Crystal record: Li2AgPO4 (I-42m)

Li2AgPO4 was modelled from Na2AgPO4 (I-42m) by replacing Na by Li.

VASP relaxed the cell in r2SCAN, with PBE PAW potentials (Li_sv, O, P, Ag), a 520 eV cutoff, Gaussian smearing of 0.02 eV. That geometry also served for the hybrid HSE06 (VASP).

Computing times, on virtual CPUs of a shared Intel Xeon server
Method | k-points | One run
r2SCAN (VASP) | 7×7×7 | 2.2 min on 1 CPU
mBJ (VASP) | 7×7×7 | 2.4 min on 1 CPU
v2-sregTM (VASP) | 7×7×7 | 1.9 min on 1 CPU
B1WC (VASP) | 4×4×4 | 3.4 min on 8 CPUs
HSE06 (VASP) | 4×4×4 | 3.8 min on 8 CPUs
One run is the wall time to compute the 8-atom cell from scratch, at fixed geometry with those k-points, plus any analysis of its bands, orbitals and charges, which differs between methods.

The formation energy's elemental references include orthorhombic P. For the thermal conductivity, force constants were fitted to randomly displaced supercells, with k-meshes of their own, for the phonons' Boltzmann equation with three-phonon, four-phonon and isotope scattering. The crystal is perfect, ordered and at its 0 K volume, and conduction and scattering by electrons are left out. With r2SCAN or PBEsol, half of about 90 measured crystals came within a fifth and nine in ten within a factor of 2, not counting the softest and most anharmonic, for which no value is given. Heat that tunnels between modes is added, by Wigner's formula. Where no program gave Born charges under r2SCAN, PBEsol's were used, which in eleven tests changed a value by up to 4%. A learned potential lacks long-range dipole forces, and is typically 10 to 25% from DFT.

data_Li2AgPO4
_symmetry_space_group_name_H-M 'I-42m'
_symmetry_Int_Tables_number 121
_cell_length_a 4.821
_cell_length_b 4.821
_cell_length_c 7.403
_cell_angle_alpha 90
_cell_angle_beta 90
_cell_angle_gamma 90
loop_
_atom_site_label
_atom_site_fract_x
_atom_site_fract_y
_atom_site_fract_z
O1 0.3173 0.3173 0.1235
Li1 0 0.5 0.25
P1 0 0 0.5
Ag1 0 0 0

At 0 K, PBEsol in the program VASP finds no imaginary vibration at the zone centre.

Property | Method and value
Band gap (eV) | r2SCAN gives 2.66, HSE06 gives 3.96
Formation energy (eV/atom) | r2SCAN gives −2.169
Volume per atom (Å³) | r2SCAN gives 10.75
Mean lattice thermal conductivity at 300 K (W/(m K)) | r2SCAN gives 4.28

In r2SCAN the gap is indirect; the valence edge is mainly Ag d and O p; the conduction edge is mainly Ag s and O s. The machine-learned potential PET-MAD-S 1.6 disagrees on the mean lattice thermal conductivity at 300 K, giving 3.10 W/(m K).